Relaxed structures: Ni3TeO6

In Ni3TeO6, one Ni atom in 12 (site 3 of 3) was replaced by Al or Ga. All runs used one cell of 40 atoms, in which the atoms and the lattice relaxed.

Ni3TeO6 (R3), spin-polarized, relaxed in PBEsol (VASP):
{"group": "R3", "cell": {"a": 5.068, "c": 13.744}, "sites": [["Ni", "3a", 0, 0, 0.0157], ["Ni", "3a", 0, 0, 0.2163], ["Ni", "3a", 0, 0, 0.5117], ["O", "9b", 0.0037, 0.3042, 0.6142], ["O", "9b", 0.0279, 0.6709, 0.7782], ["Te", "3a", 0, 0, 0.7105]]}

Al substituting for Ni (site 3 of 3) in Ni3TeO6 (R3), 1 in 12, spin-polarized, relaxed in PBEsol (VASP):
{"group": "R3", "cell": {"a": 10.146, "c": 13.731}, "sites": [["Al", "3a", 0, 0, 0.4873], ["Ni", "3a", 0, 0, 0.7844], ["Ni", "3a", 0, 0, 0.9842], ["Ni", "9b", 0.0005, 0.5007, 0.986], ["Ni", "9b", 0.0005, 0.4997, 0.7844], ["Ni", "9b", 0.001, 0.5001, 0.4878], ["O", "9b", 0.0004, 0.8543, 0.3893], ["O", "9b", 0.0016, 0.653, 0.889], ["O", "9b", 0.003, 0.3507, 0.385], ["O", "9b", 0.0134, 0.8308, 0.7201], ["O", "9b", 0.0142, 0.1843, 0.221], ["O", "9b", 0.1547, 0.0022, 0.8876], ["O", "9b", 0.1688, 0.6822, 0.7199], ["O", "9b", 0.1699, 0.0093, 0.5516], ["Te", "3a", 0, 0, 0.2843], ["Te", "9b", 0.165, 0.8316, 0.6227]]}

Ga substituting for Ni (site 3 of 3) in Ni3TeO6 (R3), 1 in 12, spin-polarized, relaxed in PBEsol (VASP):
{"group": "R3", "cell": {"a": 10.175, "c": 13.765}, "sites": [["Ga", "3a", 0, 0, 0.4917], ["Ni", "3a", 0, 0, 0.7842], ["Ni", "3a", 0, 0, 0.9841], ["Ni", "9b", 0.0004, 0.5005, 0.9855], ["Ni", "9b", 0.0009, 0.5002, 0.4882], ["Ni", "9b", 0.0023, 0.5003, 0.7839], ["O", "9b", 0.0006, 0.653, 0.8887], ["O", "9b", 0.0024, 0.3505, 0.3853], ["O", "9b", 0.0139, 0.8311, 0.7195], ["O", "9b", 0.0139, 0.1821, 0.2211], ["O", "9b", 0.1495, 0.1486, 0.3866], ["O", "9b", 0.1536, 0.0012, 0.8879], ["O", "9b", 0.1666, 0.4885, 0.2193], ["O", "9b", 0.1695, 0.6823, 0.7202], ["Te", "3a", 0, 0, 0.2855], ["Te", "9b", 0.1659, 0.8303, 0.6234]]}
